Relaxed structures: TiV3In2C2

One point defect at a time was put into TiV3In2C2: In-on-Ti antisite; V vacancy (site 1 of 3). The perfect cell has 32 atoms. Its lattice was held, and the atoms relaxed.

A neutral In-on-Ti antisite in TiV3In2C2 (P3m1), 32-atom cell, relaxed in r2SCAN:
{"group": "P3m1", "cell": {"a": 6.052, "c": 13.738}, "sites": [["C", "1b", "1/3", "2/3", 0.4248], ["C", "1b", "1/3", "2/3", 0.9135], ["C", "3d", 0.3319, 0.166, 0.4239], ["C", "3d", 0.3441, 0.1721, 0.9079], ["In", "1a", 0, 0, 0.0172], ["In", "1a", 0, 0, 0.6682], ["In", "1c", "2/3", "1/3", 0.1771], ["In", "3d", 0.0008, 0.5004, 0.6671], ["In", "3d", 0.171, 0.3419, 0.1847], ["Ti", "3d", 0.5006, 0.0012, 0.9966], ["V", "1a", 0, 0, 0.3479], ["V", "1c", "2/3", "1/3", 0.4993], ["V", "1c", "2/3", "1/3", 0.8316], ["V", "3d", 0.1662, 0.3324, 0.4999], ["V", "3d", 0.1669, 0.3339, 0.8363], ["V", "3d", 0.5006, 0.0012, 0.3493]]}

A neutral In-on-Ti antisite in TiV3In2C2 (P3m1), 32-atom cell, relaxed in PBEsol:
{"group": "P3m1", "cell": {"a": 6.01, "c": 13.641}, "sites": [["C", "1c", "2/3", "1/3", 0.4247], ["C", "1c", "2/3", "1/3", 0.9134], ["C", "3d", 0.1617, 0.3233, 0.9082], ["C", "3d", 0.1672, 0.3343, 0.4242], ["In", "1a", 0, 0, 0.1768], ["In", "1b", "1/3", "2/3", 0.0169], ["In", "1b", "1/3", "2/3", 0.6681], ["In", "3d", 0.334, 0.167, 0.6672], ["In", "3d", 0.5043, 0.0086, 0.1845], ["Ti", "3d", 0.3318, 0.1659, 0.9967], ["V", "1a", 0, 0, 0.5], ["V", "1a", 0, 0, 0.8314], ["V", "1b", "1/3", "2/3", 0.348], ["V", "3d", 0.0006, 0.5003, 0.5004], ["V", "3d", 0.332, 0.166, 0.349], ["V", "3d", 0.5004, 0.0009, 0.8357]]}

A neutral V vacancy (site 1 of 3) in TiV3In2C2 (P3m1), 32-atom cell, relaxed in r2SCAN:
{"group": "P3m1", "cell": {"a": 6.052, "c": 13.738}, "sites": [["C", "1b", "1/3", "2/3", 0.4198], ["C", "1b", "1/3", "2/3", 0.9144], ["C", "3d", 0.3334, 0.1667, 0.9157], ["C", "3d", 0.3415, 0.1707, 0.4229], ["In", "1a", 0, 0, 0.6671], ["In", "1c", "2/3", "1/3", 0.1797], ["In", "3d", 0.0023, 0.5012, 0.6679], ["In", "3d", 0.1651, 0.3302, 0.1813], ["Ti", "1a", 0, 0, 0.0006], ["Ti", "3d", 0.0007, 0.5003, 0.9997], ["V", "1c", "2/3", "1/3", 0.5036], ["V", "1c", "2/3", "1/3", 0.8378], ["V", "3d", 0.1613, 0.3226, 0.4932], ["V", "3d", 0.1662, 0.3324, 0.8379], ["V", "3d", 0.5022, 0.0045, 0.3504]]}

A neutral V vacancy (site 1 of 3) in TiV3In2C2 (P3m1), 32-atom cell, relaxed in PBEsol:
{"group": "P3m1", "cell": {"a": 6.01, "c": 13.641}, "sites": [["C", "1b", "1/3", "2/3", 0.4202], ["C", "1b", "1/3", "2/3", 0.9148], ["C", "3d", 0.3333, 0.1667, 0.9158], ["C", "3d", 0.3377, 0.1688, 0.422], ["In", "1a", 0, 0, 0.6672], ["In", "1c", "2/3", "1/3", 0.1794], ["In", "3d", 0.0019, 0.501, 0.6677], ["In", "3d", 0.1651, 0.3302, 0.1816], ["Ti", "1a", 0, 0, 0.0007], ["Ti", "3d", 0.0005, 0.5003, 0.9999], ["V", "1c", "2/3", "1/3", 0.5031], ["V", "1c", "2/3", "1/3", 0.8377], ["V", "3d", 0.162, 0.3239, 0.4939], ["V", "3d", 0.1664, 0.3327, 0.8378], ["V", "3d", 0.5024, 0.0049, 0.3501]]}
